Triclinic C6H8Ga2O4 from first principles

This crystal was built from C6H8B2O4 (P-1) by replacing B by Ga.

Our DFT code relaxed the cell in rVV10, with our DFT code's soft PAW datasets, plane waves to 420 eV, Gaussian smearing of 0.02 eV. That geometry also served for the hybrid HSE06+D3(BJ) (our DFT code). A copy was also relaxed with the machine-learned potential SevenNet-l3i5+D3(BJ).

Computing times, on virtual CPUs of a shared AMD EPYC server
Method | k-points | One run
rVV10 (our DFT code) | 4×4×3 | 36 s on 1 CPU
TM (VASP) | 4×4×3 | not given
r2SCAN+D3(BJ) (our DFT code) | 4×4×3 | 21 s on 1 CPU
DD-r2SCANH (VASP) | 2×2×2 | not given
HSE06+D3(BJ) (our DFT code) | 3×3×2 | 53 s on 1 CPU
HSE06+BSE (VASP) | 6×6×5 | not given
SevenNet-l3i5+D3(BJ) | n/a | 2 s on 1 CPU
One run is the wall time to compute the 20-atom cell from scratch, at fixed geometry with those k-points, plus any analysis of its bands, orbitals and charges, which differs between methods. One run of DD-r2SCANH (VASP) leaves out the run for its permittivity. Semilocal runs correct the energies, forces and stresses of HSE06+D3(BJ) (our DFT code) for a coarse k-mesh, and a single run's time leaves them out. The time of a method with +BSE in its name includes its semilocal bands and screening, but not the run whose gap it borrows.

An atom moved by 0.9 Å as the cell relaxed, so its bonds may not be those that it was built with. The cell's proportions changed by 33% as it relaxed. The formation energy's elemental references include diamond-cubic C. The HSE06+D3(BJ) k-mesh is coarse, which can put its gap about 0.05 eV off.

Triclinic, P-1 (No. 2), with a = 5.022 Å, b = 5.077 Å, c = 8.367 Å, α = 96.9°, β = 105.9°, γ = 99.2°
H 2i (0.084, 0.790, 0.604), 2i (0.307, 0.140, 0.565), 2i (0.082, 0.738, 0.292), 2i (0.274, 0.150, 0.940)
Ga 2i (0.481, 0.361, 0.330)
C 2i (0.206, 0.436, 0.135), 2i (0.048, 0.632, 0.164), 2i (0.156, 0.304, 0.969)
O 2i (0.717, 0.115, 0.343), 2i (0.297, 0.309, 0.511)

Property | rVV10 | HSE06+D3(BJ) | SevenNet-l3i5+D3(BJ)
Band gap (eV) | 2.85 | 3.82 | n/a
Formation energy (eV/atom) | −0.632 | n/a | −0.603
Volume per atom (Å³) | 9.97 | n/a | 9.85
Bulk modulus (GPa) | 28 | n/a | n/a
Harmonic-mean electron mass (m_e) | 0.695 | 0.672 | n/a

In rVV10 the gap is indirect; the valence edge is mainly C p; the conduction edge is mainly C p and Ga p. The hybrid DD-r2SCANH in the program VASP disagrees on the band gap, giving 5.18 eV. Excitons were added by the Bethe-Salpeter equation (HSE06+BSE, in VASP), on PBEsol bands moved rigidly to the gap of HSE06+D3(BJ). In tests, such excitons' binding energies lay up to 35% above those of published calculations. The ions are held still. In a polar crystal their screening weakens the real binding, at times severalfold if it is well under 1 eV. The equation's k-mesh and limited bands can put its refractive index 5% off, or 10% near the absorption edge. HSE06's gap is often 1 to 3 eV too narrow in a wide-gap crystal, and about 1 eV in a thin film, which puts the excitons too low by as much, and an index up to 15% too high. In HSE06+BSE, the lowest direct exciton's binding energy is 1.03 eV, the lowest bright exciton's energy is 3.47 eV and the mean refractive index at 589 nm is 1.96. The binding energy counts from the smallest direct gap, and that exciton is dark or weak.

At 0 K, rVV10 finds no imaginary vibration at the zone centre.